Relaxed structures: HfNi2Sb

The amount of Nb in HfNi2Sb was varied, by putting it in place of one Hf atom in cells of 32 and 16 atoms. In each cell the atoms and the lattice relaxed.

HfNi2Sb (P63/mmc), relaxed in r2SCAN (VASP):
{"group": "P6_3/mmc", "cell": {"a": 4.174, "c": 8.224}, "sites": [["Hf", "2c", "1/3", "2/3", 0.25], ["Ni", "4f", "1/3", "2/3", 0.5969], ["Sb", "2a", 0, 0, 0]]}

Nb substituting for Hf in HfNi2Sb (P63/mmc), 12.5% Nb, relaxed in r2SCAN (VASP):
{"group": "P-6m2", "cell": {"a": 8.341, "c": 8.189}, "sites": [["Hf", "1d", "1/3", "2/3", 0.5], ["Hf", "3j", 0.0004, 0.5002, 0], ["Hf", "3k", 0.3348, 0.1674, 0.5], ["Nb", "1a", 0, 0, 0], ["Ni", "2g", 0, 0, 0.3475], ["Ni", "2h", "1/3", "2/3", 0.1546], ["Ni", "6n", 0.0012, 0.5006, 0.3464], ["Ni", "6n", 0.3306, 0.1653, 0.151], ["Sb", "2i", "2/3", "1/3", 0.2471], ["Sb", "6n", 0.1657, 0.3315, 0.2483]]}

Nb substituting for Hf in HfNi2Sb (P63/mmc), 12.5% Nb, relaxed in PBEsol (VASP):
{"group": "P-6m2", "cell": {"a": 8.328, "c": 8.091}, "sites": [["Hf", "1e", "2/3", "1/3", 0], ["Hf", "3j", 0.1661, 0.3323, 0], ["Hf", "3k", 0.3335, 0.1667, 0.5], ["Nb", "1d", "1/3", "2/3", 0.5], ["Ni", "2h", "1/3", "2/3", 0.1535], ["Ni", "2i", "2/3", "1/3", 0.345], ["Ni", "6n", 0.1679, 0.3358, 0.3479], ["Ni", "6n", 0.3345, 0.1672, 0.1543], ["Sb", "2g", 0, 0, 0.2525], ["Sb", "6n", 0.0018, 0.5009, 0.2521]]}

Nb substituting for Hf in HfNi2Sb (P63/mmc), 25% Nb, relaxed in r2SCAN (VASP):
16
Lattice="4.1635 0 0 -2.0818 3.6057 0 0 0 16.3525" pbc="T T T"
Sb 0 0 0.015
Ni 2.082 1.202 0.834
Hf 0 2.404 2.072
Ni 2.082 1.202 3.343
Sb 0 0 4.164
Ni 0 2.404 4.917
Nb 2.082 1.202 6.132
Ni 0 2.404 7.348
Sb 0 0 8.101
Ni 2.082 1.202 8.921
Hf 0 2.404 10.192
Ni 2.082 1.202 11.43
Sb 0 0 12.249
Ni 0 2.404 13.048
Hf 2.082 1.202 14.308
Ni 0 2.404 15.568

Nb substituting for Hf in HfNi2Sb (P63/mmc), 25% Nb, relaxed in PBEsol (VASP):
16
Lattice="4.1558 0 0 -2.0779 3.599 0 0 0 16.1686" pbc="T T T"
Sb 0 0 0.014
Ni 2.078 1.2 0.817
Hf 0 2.399 2.049
Ni 2.078 1.2 3.31
Sb 0 0 4.119
Ni 0 2.399 4.854
Nb 2.078 1.2 6.063
Ni 0 2.399 7.273
Sb 0 0 8.007
Ni 2.078 1.2 8.816
Hf 0 2.399 10.078
Ni 2.078 1.2 11.309
Sb 0 0 12.113
Ni 0 2.399 12.897
Hf 2.078 1.2 14.148
Ni 0 2.399 15.398
